Relaxed structures: YVO4

In YVO4, a fraction x of the Y atoms was replaced by In. Every composition used one cell of 12 atoms with 2 of these sites, and the atoms and the lattice relaxed.

YVO4 (I41/a), relaxed in PBE+U (SIESTA):
{"group": "I4_1/a", "origin": 2, "cell": {"a": 5.081, "c": 11.299}, "sites": [["O", "16f", 0.1465, 0.0053, 0.2943], ["V", "4b", 0, 0.25, 0.625], ["Y", "4a", 0, 0.25, 0.125]]}

YInV2O8 (I-4), relaxed in PBE+U (SIESTA):
{"group": "I-4", "cell": {"a": 5.036, "c": 11.243}, "sites": [["In", "2d", 0, 0.5, 0.75], ["O", "8g", 0.1516, 0.2548, 0.9184], ["O", "8g", 0.1546, 0.7569, 0.3299], ["V", "2a", 0, 0, 0], ["V", "2c", 0, 0.5, 0.25], ["Y", "2b", 0, 0, 0.5]]}
